Relaxed structures: ZnSiAsBi

In ZnSiAsBi, one As atom in 7 was replaced by P, S or Sn. All runs used one cell of 28 atoms, in which the atoms and the lattice relaxed.

ZnSiAsBi (R3m), relaxed in PBE (CP2K):
{"group": "R3m", "cell": {"a": 4.24, "c": 21.004}, "sites": [["As", "3a", 0, 0, 0.5046], ["Bi", "3a", 0, 0, 0.999], ["Si", "3a", 0, 0, 0.3919], ["Zn", "3a", 0, 0, 0.8546]]}

P substituting for As in ZnSiAsBi (R3m), 1 in 7, relaxed in PBEsol (VASP):
{"group": "R3", "cell": {"a": 10.977, "c": 20.453}, "sites": [["As", "9b", 0.0501, 0.2401, 0.4462], ["As", "9b", 0.1424, 0.7162, 0.7802], ["Bi", "3a", 0, 0, 0.2881], ["Bi", "9b", 0.0468, 0.2368, 0.9545], ["Bi", "9b", 0.1435, 0.714, 0.2884], ["P", "3a", 0, 0, 0.7833], ["Si", "3a", 0, 0, 0.8925], ["Si", "9b", 0.0475, 0.238, 0.5607], ["Si", "9b", 0.1426, 0.7146, 0.8948], ["Zn", "3a", 0, 0, 0.4292], ["Zn", "9b", 0.0493, 0.2388, 0.0967], ["Zn", "9b", 0.1493, 0.7121, 0.4308]]}

P substituting for As in ZnSiAsBi (R3m), 1 in 7, relaxed in PBE (CP2K):
{"group": "R3", "cell": {"a": 11.174, "c": 20.97}, "sites": [["As", "9b", 0.0496, 0.8087, 0.8857], ["As", "9b", 0.1433, 0.4272, 0.2194], ["Bi", "3a", 0, 0, 0.7136], ["Bi", "9b", 0.0473, 0.8099, 0.3796], ["Bi", "9b", 0.143, 0.4294, 0.7136], ["P", "3a", 0, 0, 0.2151], ["Si", "3a", 0, 0, 0.1077], ["Si", "9b", 0.0479, 0.8091, 0.7728], ["Si", "9b", 0.143, 0.429, 0.1066], ["Zn", "3a", 0, 0, 0.5708], ["Zn", "9b", 0.0468, 0.8169, 0.2341], ["Zn", "9b", 0.1436, 0.4276, 0.5691]]}

S substituting for As in ZnSiAsBi (R3m), 1 in 7, relaxed in PBEsol (VASP):
{"group": "R3", "cell": {"a": 11.01, "c": 20.489}, "sites": [["As", "9b", 0.0522, 0.8117, 0.8853], ["As", "9b", 0.1418, 0.427, 0.2203], ["Bi", "3a", 0, 0, 0.7113], ["Bi", "9b", 0.0471, 0.811, 0.3791], ["Bi", "9b", 0.1423, 0.4288, 0.7123], ["S", "3a", 0, 0, 0.214], ["Si", "3a", 0, 0, 0.1053], ["Si", "9b", 0.0477, 0.8097, 0.7706], ["Si", "9b", 0.1424, 0.4283, 0.1056], ["Zn", "3a", 0, 0, 0.5714], ["Zn", "9b", 0.0471, 0.8095, 0.239], ["Zn", "9b", 0.1464, 0.4279, 0.5704]]}

S substituting for As in ZnSiAsBi (R3m), 1 in 7, relaxed in PBE (CP2K):
{"group": "R3", "cell": {"a": 11.214, "c": 20.976}, "sites": [["As", "9b", 0.0506, 0.8116, 0.5987], ["As", "9b", 0.1425, 0.4268, 0.9336], ["Bi", "3a", 0, 0, 0.4269], ["Bi", "9b", 0.0474, 0.8111, 0.0945], ["Bi", "9b", 0.1422, 0.4287, 0.4278], ["S", "3a", 0, 0, 0.9268], ["Si", "3a", 0, 0, 0.82], ["Si", "9b", 0.0479, 0.8097, 0.4855], ["Si", "9b", 0.1428, 0.4282, 0.8204], ["Zn", "3a", 0, 0, 0.2858], ["Zn", "9b", 0.0457, 0.8076, 0.9527], ["Zn", "9b", 0.1442, 0.4273, 0.2837]]}

Sn substituting for As in ZnSiAsBi (R3m), 1 in 7, relaxed in PBEsol (VASP):
{"group": "R3", "cell": {"a": 11.067, "c": 20.609}, "sites": [["As", "9b", 0.044, 0.2347, 0.307], ["As", "9b", 0.1444, 0.7113, 0.6367], ["Bi", "3a", 0, 0, 0.145], ["Bi", "9b", 0.0496, 0.2394, 0.8128], ["Bi", "9b", 0.1404, 0.7159, 0.146], ["Si", "3a", 0, 0, 0.7524], ["Si", "9b", 0.0483, 0.2382, 0.4209], ["Si", "9b", 0.1442, 0.7147, 0.7505], ["Sn", "3a", 0, 0, 0.628], ["Zn", "3a", 0, 0, 0.288], ["Zn", "9b", 0.0452, 0.2384, 0.9525], ["Zn", "9b", 0.1318, 0.7179, 0.2858]]}

Sn substituting for As in ZnSiAsBi (R3m), 1 in 7, relaxed in PBE (CP2K):
{"group": "R3", "cell": {"a": 11.276, "c": 21.154}, "sites": [["As", "9b", 0.0444, 0.2352, 0.3079], ["As", "9b", 0.1451, 0.7131, 0.6379], ["Bi", "3a", 0, 0, 0.1436], ["Bi", "9b", 0.0499, 0.2399, 0.8117], ["Bi", "9b", 0.1406, 0.7157, 0.1441], ["Si", "3a", 0, 0, 0.7528], ["Si", "9b", 0.0484, 0.2388, 0.42], ["Si", "9b", 0.1442, 0.7146, 0.7499], ["Sn", "3a", 0, 0, 0.6295], ["Zn", "3a", 0, 0, 0.2917], ["Zn", "9b", 0.0476, 0.2389, 0.9539], ["Zn", "9b", 0.1324, 0.7178, 0.2854]]}
